Relaxed structures: Cu2ZnO4

One point defect at a time was put into Cu2ZnO4: Zn-on-Cu antisite; Cu-on-Zn antisite; F interstitial. The perfect cell has 28 atoms. Its lattice was held, and the atoms relaxed.

Cu2ZnO4 (Fddd), relaxed in PBE (Quantum ESPRESSO):
{"group": "Fddd", "origin": 2, "cell": {"a": 7.734, "b": 7.735, "c": 10.848}, "sites": [["Cu", "16d", 0, 0, 0.5], ["O", "32h", 0.011, 0.011, 0.753], ["Zn", "8a", 0.125, 0.125, 0.125]]}

A neutral Zn-on-Cu antisite in Cu2ZnO4 (Fddd), 28-atom cell, relaxed in PBE (Quantum ESPRESSO):
28
Lattice="-2.7348 2.7348 5.4238 2.7348 -2.7348 5.4238 5.4688 5.4688 0" pbc="T T T"
Cu 2.737 1.366 1.391
O 1.491 2.732 1.418
O 3.98 2.732 1.353
Cu 2.734 4.102 1.356
Zn 5.438 2.733 2.72
O -0.095 1.29 4.021
O 5.38 4.191 4.036
O 2.829 -1.29 4.115
Zn 1.367 0 4.068
O 2.823 1.278 4.1
O 2.719 4.216 4.093
Cu 1.367 5.469 4.068
Cu 4.064 5.473 4.057
O 2.719 6.729 4.106
Zn -2.677 2.732 5.445
Zn 2.765 2.736 5.415
O 1.252 0.004 6.683
O 1.248 2.732 6.733
O 6.713 2.736 6.718
Cu 5.466 4.102 6.745
Cu 0 1.367 6.78
O 4.223 2.737 6.783
O 4.22 5.471 6.827
O -1.252 2.731 6.877
Zn 2.677 0.003 8.114
O 2.75 1.475 9.453
Cu 1.405 2.73 9.503
O 2.75 3.987 9.467

A neutral Cu-on-Zn antisite in Cu2ZnO4 (Fddd), 28-atom cell, spin-polarized, relaxed in PBE (Quantum ESPRESSO):
{"group": "C222", "cell": {"a": 7.735, "b": 10.848, "c": 7.734}, "sites": [["Cu", "2a", 0, 0, 0], ["Cu", "8l", 0.125, 0.376, 0.8747], ["Cu", "8l", 0.1252, 0.1237, 0.6249], ["O", "8l", 0.1137, 0.3703, 0.1138], ["O", "8l", 0.1141, 0.1283, 0.3861], ["O", "8l", 0.1357, 0.3781, 0.6358], ["O", "8l", 0.1368, 0.114, 0.8634], ["Zn", "2c", 0, 0.5, 0.5], ["Zn", "4k", 0.25, 0.25, 0.2513]]}

A neutral F interstitial in Cu2ZnO4 (Fddd), 28-atom cell, spin-polarized, relaxed in PBE (Quantum ESPRESSO):
29
Lattice="-2.7348 2.7348 5.4238 2.7348 -2.7348 5.4238 5.4688 5.4688 0" pbc="T T T"
Zn 5.458 5.422 0.117
Cu 2.765 1.315 1.441
O 1.524 2.695 1.442
O 4.008 2.681 1.508
Cu 2.765 4.068 1.451
O 4.016 5.436 1.519
Zn 5.25 2.586 2.963
O 0.069 1.223 3.959
O 5.507 4.22 4.041
Cu 1.429 -0.033 4.065
O 0.042 4.141 4.124
O 2.771 4.146 4.13
Cu 4.151 5.431 4.145
O 2.801 1.21 4.174
Cu 1.403 5.392 4.182
O 2.785 -1.262 4.288
Cu 4.141 -0.072 4.279
O 5.491 1.146 4.308
O 2.776 6.609 4.309
Zn 2.738 2.691 5.497
O 4.378 5.436 6.143
Cu 0.082 1.326 6.62
Cu 5.546 4.071 6.64
O 1.343 -0.03 6.693
O -1.182 2.667 6.753
O 4.276 2.719 6.752
O 1.299 2.695 6.877
Zn 2.716 0.012 8.131
F 4.421 5.337 8.299
